Relaxed structures: Ba3NiRu2Ir3As6

Biaxial strain was applied to Ba3NiRu2Ir3As6 in the (100) plane. Positive strain is tensile. Indices refer to the conventional cell of the ordered crystal (F222). On the tetragonal axes of the simpler crystal in which Ni and Ru aren't told apart, (100) is of the type {110}. The atoms and the rest of the lattice relaxed, so that the only stress is the imposed one.

Ba3NiRu2Ir3As6 (F222), relaxed in HSE06:
{"group": "F222", "cell": {"a": 5.82, "b": 12.647, "c": 17.201}, "sites": [["As", "8f", 0, 0.1485, 0.5], ["As", "16k", 0.0002, 0.1481, 0.832], ["Ba", "4a", 0, 0, 0], ["Ba", "8g", 0, 0, 0.3326], ["Ir", "4c", 0.25, 0.25, 0.25], ["Ir", "8h", 0.25, 0.25, 0.585], ["Ni", "4d", 0.25, 0.25, 0.75], ["Ru", "8h", 0.25, 0.25, 0.0842]]}

Ba3NiRu2Ir3As6 (F222), -1.2% biaxial strain in the (100) plane, relaxed in r2SCAN:
{"group": "F222", "cell": {"a": 5.87, "b": 12.606, "c": 17.045}, "sites": [["As", "8f", 0, 0.1471, 0], ["As", "16k", 0.0014, 0.1465, 0.3315], ["Ba", "4b", 0, 0, 0.5], ["Ba", "8g", 0, 0, 0.167], ["Ir", "4d", 0.25, 0.25, 0.75], ["Ir", "8h", 0.25, 0.25, 0.0856], ["Ni", "4c", 0.25, 0.25, 0.25], ["Ru", "8h", 0.25, 0.25, 0.5841]]}

Ba3NiRu2Ir3As6 (F222), -1.2% biaxial strain in the (100) plane, relaxed in PBEsol:
{"group": "F222", "cell": {"a": 5.812, "b": 12.384, "c": 16.915}, "sites": [["As", "8f", 0, 0.144, 0.5], ["As", "16k", 0.0015, 0.1431, 0.8316], ["Ba", "4a", 0, 0, 0], ["Ba", "8g", 0, 0, 0.3331], ["Ir", "4c", 0.25, 0.25, 0.25], ["Ir", "8h", 0.25, 0.25, 0.5857], ["Ni", "4d", 0.25, 0.25, 0.75], ["Ru", "8h", 0.25, 0.25, 0.084]]}

Ba3NiRu2Ir3As6 (F222), -1.2% biaxial strain in the (100) plane, relaxed in HSE06:
{"group": "F222", "cell": {"a": 5.862, "b": 12.5, "c": 16.991}, "sites": [["As", "8f", 0, 0.1476, 0], ["As", "16k", 0, 0.147, 0.3317], ["Ba", "4b", 0, 0, 0.5], ["Ba", "8g", 0, 0, 0.1671], ["Ir", "4d", 0.25, 0.25, 0.75], ["Ir", "8h", 0.25, 0.25, 0.0857], ["Ni", "4c", 0.25, 0.25, 0.25], ["Ru", "8h", 0.25, 0.25, 0.5839]]}

Ba3NiRu2Ir3As6 (F222), +1.2% biaxial strain in the (100) plane, relaxed in r2SCAN:
{"group": "F222", "cell": {"a": 5.772, "b": 12.912, "c": 17.459}, "sites": [["As", "8f", 0, 0.1488, 0], ["As", "16k", 0.0018, 0.1484, 0.3323], ["Ba", "4b", 0, 0, 0.5], ["Ba", "8g", 0, 0, 0.1674], ["Ir", "4d", 0.25, 0.25, 0.75], ["Ir", "8h", 0.25, 0.25, 0.0843], ["Ni", "4c", 0.25, 0.25, 0.25], ["Ru", "8h", 0.25, 0.25, 0.5846]]}

Ba3NiRu2Ir3As6 (F222), +1.2% biaxial strain in the (100) plane, relaxed in PBEsol:
{"group": "F222", "cell": {"a": 5.722, "b": 12.685, "c": 17.326}, "sites": [["As", "8f", 0, 0.1458, 0], ["As", "16k", 0.0018, 0.1453, 0.3323], ["Ba", "4b", 0, 0, 0.5], ["Ba", "8g", 0, 0, 0.1673], ["Ir", "4d", 0.25, 0.25, 0.75], ["Ir", "8h", 0.25, 0.25, 0.0846], ["Ni", "4c", 0.25, 0.25, 0.25], ["Ru", "8h", 0.25, 0.25, 0.5844]]}

Ba3NiRu2Ir3As6 (F222), +1.2% biaxial strain in the (100) plane, relaxed in HSE06:
{"group": "F222", "cell": {"a": 5.778, "b": 12.803, "c": 17.404}, "sites": [["As", "8f", 0, 0.1494, 0], ["As", "16k", 0.0008, 0.1494, 0.3324], ["Ba", "4b", 0, 0, 0.5], ["Ba", "8g", 0, 0, 0.1675], ["Ir", "4d", 0.25, 0.25, 0.75], ["Ir", "8h", 0.25, 0.25, 0.0842], ["Ni", "4c", 0.25, 0.25, 0.25], ["Ru", "8h", 0.25, 0.25, 0.5845]]}

Ba3NiRu2Ir3As6 (F222), +2.4% biaxial strain in the (100) plane, relaxed in r2SCAN:
{"group": "F222", "cell": {"a": 5.73, "b": 13.065, "c": 17.666}, "sites": [["As", "8f", 0, 0.1496, 0], ["As", "16k", 0.003, 0.1499, 0.3327], ["Ba", "4b", 0, 0, 0.5], ["Ba", "8g", 0, 0, 0.1675], ["Ir", "4d", 0.25, 0.25, 0.75], ["Ir", "8h", 0.25, 0.25, 0.0832], ["Ni", "4c", 0.25, 0.25, 0.25], ["Ru", "8h", 0.25, 0.25, 0.5849]]}

Ba3NiRu2Ir3As6 (F222), +2.4% biaxial strain in the (100) plane, relaxed in PBEsol:
{"group": "F222", "cell": {"a": 5.683, "b": 12.835, "c": 17.531}, "sites": [["As", "8f", 0, 0.1467, 0], ["As", "16k", 0.0027, 0.1468, 0.3326], ["Ba", "4b", 0, 0, 0.5], ["Ba", "8g", 0, 0, 0.1675], ["Ir", "4d", 0.25, 0.25, 0.75], ["Ir", "8h", 0.25, 0.25, 0.0836], ["Ni", "4c", 0.25, 0.25, 0.25], ["Ru", "8h", 0.25, 0.25, 0.5847]]}

Ba3NiRu2Ir3As6 (F222), +2.4% biaxial strain in the (100) plane, relaxed in HSE06:
{"group": "F222", "cell": {"a": 5.739, "b": 12.955, "c": 17.61}, "sites": [["As", "8f", 0, 0.1501, 0.5], ["As", "16k", 0.0032, 0.1516, 0.8328], ["Ba", "4a", 0, 0, 0], ["Ba", "8g", 0, 0, 0.3324], ["Ir", "4c", 0.25, 0.25, 0.25], ["Ir", "8h", 0.25, 0.25, 0.5823], ["Ni", "4d", 0.25, 0.25, 0.75], ["Ru", "8h", 0.25, 0.25, 0.085]]}

Ba3NiRu2Ir3As6 (F222), +2.4% biaxial strain in the (100) plane, other dimensions held, relaxed in r2SCAN:
{"group": "F222", "cell": {"a": 5.819, "b": 13.065, "c": 17.666}, "sites": [["As", "8f", 0, 0.1506, 0], ["As", "16k", 0.0027, 0.1509, 0.3324], ["Ba", "4b", 0, 0, 0.5], ["Ba", "8g", 0, 0, 0.1675], ["Ir", "4d", 0.25, 0.25, 0.75], ["Ir", "8h", 0.25, 0.25, 0.0834], ["Ni", "4c", 0.25, 0.25, 0.25], ["Ru", "8h", 0.25, 0.25, 0.5849]]}

Ba3NiRu2Ir3As6 (F222), +2.4% biaxial strain in the (100) plane, other dimensions held, relaxed in PBEsol:
{"group": "F222", "cell": {"a": 5.765, "b": 12.835, "c": 17.531}, "sites": [["As", "8f", 0, 0.1477, 0], ["As", "16k", 0.0024, 0.1478, 0.3324], ["Ba", "4b", 0, 0, 0.5], ["Ba", "8g", 0, 0, 0.1674], ["Ir", "4d", 0.25, 0.25, 0.75], ["Ir", "8h", 0.25, 0.25, 0.0838], ["Ni", "4c", 0.25, 0.25, 0.25], ["Ru", "8h", 0.25, 0.25, 0.5847]]}

Ba3NiRu2Ir3As6 (F222), +2.4% biaxial strain in the (100) plane, other dimensions held, relaxed in HSE06:
{"group": "F222", "cell": {"a": 5.819, "b": 12.955, "c": 17.61}, "sites": [["As", "8f", 0, 0.151, 0], ["As", "16k", 0.0026, 0.1524, 0.3325], ["Ba", "4b", 0, 0, 0.5], ["Ba", "8g", 0, 0, 0.1676], ["Ir", "4d", 0.25, 0.25, 0.75], ["Ir", "8h", 0.25, 0.25, 0.0827], ["Ni", "4c", 0.25, 0.25, 0.25], ["Ru", "8h", 0.25, 0.25, 0.5849]]}
